Relaxed structures: NbS2

One point defect at a time was put into NbS2: S vacancy; Nb vacancy; S interstitial. The perfect cell has 24 atoms. Its lattice was held, and the atoms relaxed.

A neutral S interstitial in NbS2 (P63/mmc), 24-atom cell, relaxed in PBE+D3(BJ) (GPAW):
{"group": "P3m1", "cell": {"a": 6.6, "c": 11.489}, "sites": [["Nb", "1c", "2/3", "1/3", 0.2544], ["Nb", "1c", "2/3", "1/3", 0.7736], ["Nb", "3d", 0.1618, 0.3235, 0.7686], ["Nb", "3d", 0.1731, 0.3463, 0.2522], ["S", "1a", 0, 0, 0.6287], ["S", "1a", 0, 0, 0.9065], ["S", "1b", "1/3", "2/3", 0.1125], ["S", "1b", "1/3", "2/3", 0.3942], ["S", "1c", "2/3", "1/3", 0.4746], ["S", "3d", 0.0019, 0.5009, 0.636], ["S", "3d", 0.0029, 0.5015, 0.903], ["S", "3d", 0.3094, 0.1547, 0.3888], ["S", "3d", 0.3339, 0.1669, 0.1199]]}
